Computed properties of Ag2PbSe2O8 (R-3m)

This crystal was derived from K2PbS2O8 (R-3m) by replacing S by Se, then replacing K by Ag.

How was it computed?
r2SCAN: meta-GGA DFT (our DFT code), gave the structure
HSE06: hybrid DFT (our DFT code), at the r2SCAN geometry
PBEsol: plane-wave DFT (our DFT code), relaxed for itself

Computing times, on virtual CPUs of a shared AMD EPYC server
Method | k-points | One run
r2SCAN (our DFT code) | 5×5×5 | 35 s on 1 CPU
PBEsol (our DFT code) | 5×5×5 | 35 s on 1 CPU
r2SCAN (our DFT code, second run) | 5×5×5 | 54 s on 1 CPU
r2SCAN-L (VASP) | 5×5×5 | not given
HSE06 (our DFT code) | 3×3×3 | 45 s on 1 CPU
DSH (our DFT code) | 3×3×3 | 64 s on 1 CPU
HSE06+BSE (VASP) | 5×5×5 | not given
One run is the wall time to compute the 13-atom cell from scratch, at fixed geometry with those k-points, plus any analysis of its bands, orbitals and charges, which differs between methods. One run of DSH (our DFT code) leaves out the run for its permittivity. The time of a method with +BSE in its name includes its semilocal bands and screening, but not the run whose gap it borrows.

A machine-learned potential finds that this structure, once disturbed, distorts and gains at least 26 meV per atom. Spin-orbit coupling is left out of the properties listed below, though the crystal holds Pb.

Where are the atoms?
data_Ag2PbSe2O8
_symmetry_space_group_name_H-M 'R-3m'
_symmetry_Int_Tables_number 166
_cell_length_a 5.579
_cell_length_b 5.579
_cell_length_c 20.082
_cell_angle_alpha 90
_cell_angle_beta 90
_cell_angle_gamma 120
loop_
_atom_site_label
_atom_site_fract_x
_atom_site_fract_y
_atom_site_fract_z
O1 0 0 0.3226
O2 0.1719 0.3438 0.0988
Se1 0 0 0.4046
Ag1 0 0 0.1966
Pb1 0 0 0

What does the calculation predict?
Band gap (eV): r2SCAN gives 2.57, HSE06 gives 3.64, PBEsol gives 1.80
Formation energy (eV/atom): r2SCAN gives −0.737, PBEsol gives −0.638
Volume per atom (Å³): r2SCAN gives 13.88, PBEsol gives 13.68
Harmonic-mean electron mass (m_e): r2SCAN gives 0.498, PBEsol gives 0.478

In r2SCAN the gap is indirect; the valence edge is mainly Ag d and O p. The hybrid DSH in our DFT code disagrees on the band gap, giving 4.87 eV. Excitons were added by the Bethe-Salpeter equation (HSE06+BSE, in VASP), on r2SCAN bands moved rigidly to the gap of HSE06. In tests, such excitons' binding energies lay 10 to 90% above those of published calculations. The ions are held still. In a polar crystal their screening weakens the real binding, at times severalfold if it is well under 1 eV. The equation's k-mesh and limited bands can put its refractive index 5% off, or 10% near the absorption edge. HSE06's gap is often 1 to 3 eV too narrow in a wide-gap crystal, and about 1 eV in a thin film, which puts the excitons too low by as much, and an index up to 15% too high. In HSE06+BSE, the lowest direct exciton's binding energy is 0.59 eV and the mean refractive index at 589 nm is 2.09. The binding energy counts from the smallest direct gap, and that exciton is dark or weak.

What is known of its stability?
At 0 K, r2SCAN finds it unstable, with imaginary vibration at the zone centre (down to 105i cm⁻¹).